Tetragonal IrCo2Si3 from first principles

IrCo2Si3 was modelled from RuCo2Si3 (P4/mmm; itself made from CoSi by substitution) by replacing Ru by Ir.

How was it computed?
PBEsol: plane-wave DFT (VASP), gave the structure
PET-OMAD-S: machine-learned potential, relaxed for itself
LDA: plane-wave DFT (Quantum ESPRESSO), relaxed for itself

Computing times, on virtual CPUs of a shared Intel Xeon server
Method | k-points | One run
PBEsol (VASP) | 12×12×4 | not given
LDA (Quantum ESPRESSO) | 12×12×4 | 2.7 min on 2 CPUs
r2SCAN (VASP) | 12×12×4 | not given
PET-OMAD-S | n/a | under 1 s on 1 CPU
One run is the wall time to compute the 6-atom cell from scratch, at fixed geometry with those k-points, plus any analysis of its bands, orbitals and charges, which differs between methods.

A machine-learned potential finds that this structure, once disturbed, distorts and gains at least 58 meV per atom. PBEsol: This metal's shear constants change too much with the k-mesh or smearing to give. The properties listed below are for a state with no moment on Co. The density of states is a broadened average over interpolated bands, and can be 20% or more from the value at the Fermi level itself.

Where are the atoms?
The crystal is tetragonal (P4/mmm). Its primitive cell in POSCAR format:
IrCo2Si3
1.0
2.8036 0 0
0 2.8036 0
0 0 8.6305
Si Co Ir
3 2 1
Direct
0.5 0.5 0.3092
0.5 0.5 0.6908
0.5 0.5 0
0 0 0.158
0 0 0.842
0 0 0.5

What does the calculation predict?
Formation energy (eV/atom): PBEsol gives −0.482, LDA gives −0.475
Volume per atom (Å³): PBEsol gives 11.31, PET-OMAD-S gives 11.31, LDA gives 11.06
Bulk modulus (GPa): PBEsol gives 252, PET-OMAD-S gives 242, LDA gives 263
Density of states at E_F (states/eV per atom): PBEsol gives 0.67, LDA gives 0.66
Highest phonon at Γ (cm⁻¹): PBEsol gives 420, PET-OMAD-S gives 408, LDA gives 437

It has no band gap in PBEsol, and the states at the Fermi level are mainly Co d.

What is known of its stability?
At 0 K, PBEsol finds no imaginary vibration at the zone centre, though PET-OMAD-S finds it unstable, with imaginary vibration in a supercell of 24 atoms (down to 42i cm⁻¹).